LiK2BiCl6 (R3)

This crystal was built from LiAg2BiCl6 (R3) by replacing Ag by K.

How was it computed?
r2SCAN: meta-GGA DFT (our DFT code), gave the structure
HSE06: hybrid DFT (our DFT code), at the r2SCAN geometry
PBEsol: plane-wave DFT (our DFT code), relaxed for itself

Computing times, on virtual CPUs of a shared AMD EPYC server
Method | k-points | One run
r2SCAN (our DFT code) | 5×5×5 | 64 s on 1 CPU
PBEsol (our DFT code) | 5×5×5 | 42 s on 1 CPU
CAM-B3LYP (VASP) | 3×3×3 | not given
HSE06 (our DFT code) | 3×3×3 | 51 s on 1 CPU
HSE06+BSE (VASP) | 4×4×4 | not given
One run is the wall time to compute the 10-atom cell from scratch, at fixed geometry with those k-points, plus any analysis of its bands, orbitals and charges, which differs between methods. The time of a method with +BSE in its name includes its semilocal bands and screening, but not the run whose gap it borrows.

Spin-orbit coupling is left out of the properties listed below, though the crystal holds Bi.

Where are the atoms?
Trigonal, R3 (No. 146, hexagonal axes), with a = 7.367 Å, c = 17.732 Å
Li 3a (0, 0, 0.0015)
Cl 9b (0.2434, 0.3312, 0.0774), 9b (0.4297, 0.0121, 0.2486)
K 3a (0, 0, 0.7684), 3a (0, 0, 0.2610)
Bi 3a (0, 0, 0.4993)

K has 6 Cl at 3.13 to 3.46 Å; Li has 6 Cl at 2.57 to 2.62 Å; Bi has 6 Cl at 2.71 to 2.72 Å.

What does the calculation predict?
Property | r2SCAN | HSE06 | PBEsol
Band gap (eV) | 4.26 | 4.76 | 3.76
Formation energy (eV/atom) | −1.796 | n/a | −1.614
Volume per atom (Å³) | 27.78 | n/a | 27.23
Mean static permittivity | n/a | n/a | 14.7
Bulk modulus (GPa) | n/a | n/a | 20
Harmonic-mean hole mass (m_e) | 2.10 | n/a | 1.99

In r2SCAN the gap is indirect; the valence edge is mainly Cl p; the conduction edge is mainly Bi p. HLE16 in the program VASP disagrees on the harmonic-mean hole mass, giving 3.40 m_e. CAM-B3LYP typically makes a semiconductor's gap 2.5 eV too wide. The hybrid CAM-B3LYP in the program VASP disagrees on the band gap, giving 7.58 eV. Excitons were added by the Bethe-Salpeter equation (HSE06+BSE, in VASP), on r2SCAN bands moved rigidly to the gap of HSE06. In tests, such excitons' binding energies lay 10 to 90% above those of published calculations. The ions are held still. In a polar crystal their screening weakens the real binding, at times severalfold if it is well under 1 eV. The equation's k-mesh and limited bands can put its refractive index 5% off, or 10% near the absorption edge. HSE06's gap is often 1 to 3 eV too narrow in a wide-gap crystal, and about 1 eV in a thin film, which puts the excitons too low by as much, and an index up to 15% too high. In HSE06+BSE, the lowest direct exciton's binding energy is 1.24 eV, the lowest bright exciton's energy is 3.65 eV and the mean refractive index at 589 nm is 1.99. The binding energy counts from the smallest direct gap, and that exciton is bright.

What is known of its stability?
At 0 K, r2SCAN finds a vibration that is very soft or unstable, though PBEsol finds no imaginary vibration at the zone centre. The machine-learned potential SevenNet-0+D3(BJ) relaxes the crystal into a higher symmetry, or very nearly so.